Relaxed structures: Ru2RhAg

In Ru2RhAg, every Ru atom was replaced by Cu or Ir. Each began in the structure of Ru2RhAg, and the atoms and the lattice relaxed within its symmetry.

Ru2RhAg (P3m1), relaxed in PBEsol (our DFT code):
{"group": "P3m1", "cell": {"a": 2.7, "c": 8.989}, "sites": [["Ag", "1a", 0, 0, 0.5008], ["Rh", "1b", "1/3", "2/3", 0.236], ["Ru", "1a", 0, 0, 0.9956], ["Ru", "1c", "2/3", "1/3", 0.7676]]}

Ru2RhAg (P3m1), relaxed in PBE (Quantum ESPRESSO):
{"group": "P3m1", "cell": {"a": 2.735, "c": 9.139}, "sites": [["Ag", "1a", 0, 0, 0.5011], ["Rh", "1b", "1/3", "2/3", 0.2346], ["Ru", "1a", 0, 0, 0.9949], ["Ru", "1c", "2/3", "1/3", 0.7694]]}

Ru2RhAg (P3m1), relaxed in r2SCAN (our DFT code):
{"group": "P3m1", "cell": {"a": 2.714, "c": 9.075}, "sites": [["Ag", "1a", 0, 0, 0.5007], ["Rh", "1b", "1/3", "2/3", 0.2349], ["Ru", "1a", 0, 0, 0.995], ["Ru", "1c", "2/3", "1/3", 0.7694]]}

Cu2RhAg (P3m1), relaxed in PBE (Quantum ESPRESSO):
{"group": "P3m1", "cell": {"a": 2.716, "c": 8.802}, "sites": [["Ag", "1a", 0, 0, 0.5082], ["Cu", "1a", 0, 0, 0.9928], ["Cu", "1c", "2/3", "1/3", 0.7662], ["Rh", "1b", "1/3", "2/3", 0.2328]]}

Ir2RhAg (P3m1), relaxed in PBE (Quantum ESPRESSO):
{"group": "P3m1", "cell": {"a": 2.755, "c": 9.189}, "sites": [["Ag", "1a", 0, 0, 0.4985], ["Ir", "1a", 0, 0, 0.0007], ["Ir", "1c", "2/3", "1/3", 0.7641], ["Rh", "1b", "1/3", "2/3", 0.2368]]}

Ir2RhAg (P3m1), relaxed in r2SCAN (our DFT code):
{"group": "P3m1", "cell": {"a": 2.733, "c": 9.126}, "sites": [["Ag", "1a", 0, 0, 0.4981], ["Ir", "1a", 0, 0, 0.0008], ["Ir", "1c", "2/3", "1/3", 0.7641], ["Rh", "1b", "1/3", "2/3", 0.2369]]}

Cu2RhAg (P3m1), held on the lattice of Ru2RhAg, relaxed in PBEsol (our DFT code):
{"group": "P3m1", "cell": {"a": 2.7, "c": 8.989}, "sites": [["Ag", "1a", 0, 0, 0.5071], ["Cu", "1a", 0, 0, 0.9939], ["Cu", "1c", "2/3", "1/3", 0.7671], ["Rh", "1b", "1/3", "2/3", 0.2319]]}

Cu2RhAg (P3m1), held on the lattice of Ru2RhAg, relaxed in PBE (Quantum ESPRESSO):
{"group": "P3m1", "cell": {"a": 2.735, "c": 9.14}, "sites": [["Ag", "1a", 0, 0, 0.5064], ["Cu", "1a", 0, 0, 0.9945], ["Cu", "1c", "2/3", "1/3", 0.7677], ["Rh", "1b", "1/3", "2/3", 0.2313]]}

Cu2RhAg (P3m1), held on the lattice of Ru2RhAg, relaxed in r2SCAN (our DFT code):
{"group": "P3m1", "cell": {"a": 2.714, "c": 9.075}, "sites": [["Ag", "1a", 0, 0, 0.5071], ["Cu", "1a", 0, 0, 0.9939], ["Cu", "1c", "2/3", "1/3", 0.7689], ["Rh", "1b", "1/3", "2/3", 0.2301]]}
